Magnetic moments of Na6MnP4 (P63mc)

The starting structure is that of Na6WP4 (P63mc), with W replaced by Mn.

Method
VASP relaxed the atoms and the lattice in PBE, with PBE PAW potentials (Na_pv, P, Mn_pv), a 520 eV cutoff, Gaussian smearing of 0.1 eV and 4×4×4 k-points along the computed cell's own vectors. The spins are collinear and spin–orbit coupling is left out, so no moment has an orbital part. An atom's moment is the part within a sphere round it, so the atoms' moments needn't add up to the cell's. In a test, such moments on V to Ni lay typically 0.2 to 0.4 μB from measured ordered moments. In a test, a search of spin orders like the one below ended with antiparallel spins for three in four known antiferromagnets, and with parallel ones for seven in eight ferromagnets.

Computing times, on virtual CPUs of a shared Intel Xeon server
Method | k-points | Work | Runs | Total CPU time
PBE (VASP) | 4×4×4 | 1 cell of 22 atoms, relaxed | 3 | 79 min
A total includes any relaxation, mostly from another method's geometry, and further runs for band edges, spin states, other properties or references, whose cells and meshes can differ.

The PBE formation energy is against the pure elements, each relaxed by the same method, and has no fitted corrections. In a test on known compounds, such values lay typically 0.05 eV per atom from measured enthalpies, and over 0.18 in one case of ten. It doesn't show whether the crystal is stable against other compounds.

Results
Property | Method and value
Net spin moment of the 22-atom cell | PBE gives 2.01 μB
Formation energy | PBE gives −0.323 eV/atom
Volume | PBE gives 22.68 Å³ per atom

In PBE the state given has parallel spins, and no gap or one of under 0.1 eV. Its spins started with sizes of 4 μB on Mn. The crystal was first relaxed from a start with parallel spins, and one other pattern of signs was then tried at that geometry. The first state is the one given. The other had antiparallel spins that cancel, and lay 59 meV per atom of Mn above it. An order that wasn't tried may lie lower. The relaxation kept the symmetry of the atoms and their starting spins. Any distortions of under 0.02 Å were then averaged out.

Structure
The crystal is hexagonal (P63mc). Its 22-atom cell in extended XYZ format, in Å:
22
Lattice="9.0428 0 0 -4.5214 7.8313 0 0 0 7.0464" pbc="T T T"
Na 1.984 1.145 5.578
Na 0 2.29 2.055
Na 0 7.366 4.261
Na 2.664 3.683 0.738
Na 6.379 3.683 0.738
Na -1.858 4.148 4.261
Na 1.858 4.148 4.261
Na 4.521 0.465 0.738
Na 4.521 5.541 5.578
Na 7.059 1.145 5.578
Na 2.538 6.686 2.055
Na -2.538 6.686 2.055
P 1.82 6.272 6.314
P -1.82 6.272 6.314
P 4.521 2.61 5.668
P 0 5.221 2.145
P 0 3.119 6.314
P 4.521 4.712 2.791
P 2.701 1.56 2.791
P 6.341 1.56 2.791
Mn 0 5.221 6.999
Mn 4.521 2.61 3.475

Spin moments in μB, in the same order of atoms:
PBE: 0.00 0.00 0.00 0.00 0.00 0.00 0.00 0.00 0.00 0.00 0.00 0.00 −0.08 −0.08 −0.10 −0.10 −0.08 −0.08 −0.08 −0.08 1.54 1.54